Relaxed structures: GaBP2

One point defect at a time was put into GaBP2: B vacancy; B-on-P antisite (next to 3 B and 1 Ga); P-on-Ga antisite. The perfect cell has 36 atoms. Its lattice was held, and the atoms relaxed.

A neutral B vacancy in GaBP2 (P3m1), 36-atom cell, spin-polarized, relaxed in PBEsol (VASP):
{"group": "R3m", "cell": {"a": 10.464, "c": 17.721}, "sites": [["B", "3a", 0, 0, 0.452], ["B", "3a", 0, 0, 0.7836], ["B", "18c", 0.0005, 0.3328, 0.4493], ["Ga", "9b", 0.1737, 0.0869, 0.2816], ["Ga", "9b", 0.2199, 0.4397, 0.6131], ["Ga", "9b", 0.2216, 0.4432, 0.2837], ["P", "3a", 0, 0, 0.1239], ["P", "3a", 0, 0, 0.5626], ["P", "3a", 0, 0, 0.8954], ["P", "9b", 0.2127, 0.4254, 0.7439], ["P", "9b", 0.2208, 0.1104, 0.4146], ["P", "9b", 0.2217, 0.4433, 0.4164], ["P", "18c", 0.0139, 0.3447, 0.894]]}

A neutral B-on-P antisite (next to 3 B and 1 Ga) in GaBP2 (P3m1), 36-atom cell, relaxed in PBEsol (VASP):
{"group": "R3m", "cell": {"a": 10.464, "c": 17.721}, "sites": [["B", "3a", 0, 0, 0.3056], ["B", "9b", 0.1013, 0.2027, 0.3319], ["B", "9b", 0.1097, 0.5549, 0.3338], ["B", "9b", 0.111, 0.2221, 0.0003], ["Ga", "3a", 0, 0, 0.1875], ["Ga", "3a", 0, 0, 0.5039], ["Ga", "3a", 0, 0, 0.8352], ["Ga", "18c", 0.0027, 0.3335, 0.1692], ["P", "3a", 0, 0, 0.6345], ["P", "3a", 0, 0, 0.9662], ["P", "9b", 0.1065, 0.213, 0.1118], ["P", "9b", 0.1099, 0.5549, 0.4448], ["P", "9b", 0.1101, 0.2202, 0.4431], ["P", "18c", 0.0034, 0.3366, 0.9674]]}

A neutral P-on-Ga antisite in GaBP2 (P3m1), 36-atom cell, relaxed in PBEsol (VASP):
{"group": "R3m", "cell": {"a": 10.464, "c": 17.721}, "sites": [["B", "9b", 0.1094, 0.2188, 0.338], ["B", "9b", 0.1095, 0.5548, 0.6647], ["B", "9b", 0.1098, 0.5549, 0.3341], ["Ga", "3a", 0, 0, 0.5039], ["Ga", "3a", 0, 0, 0.8338], ["Ga", "18c", 0.0037, 0.3357, 0.8366], ["P", "3a", 0, 0, 0.1566], ["P", "3a", 0, 0, 0.3109], ["P", "3a", 0, 0, 0.6349], ["P", "3a", 0, 0, 0.965], ["P", "9b", 0.1081, 0.2162, 0.1086], ["P", "9b", 0.11, 0.555, 0.1156], ["P", "9b", 0.1103, 0.5552, 0.4454], ["P", "18c", 0.0006, 0.3315, 0.301]]}
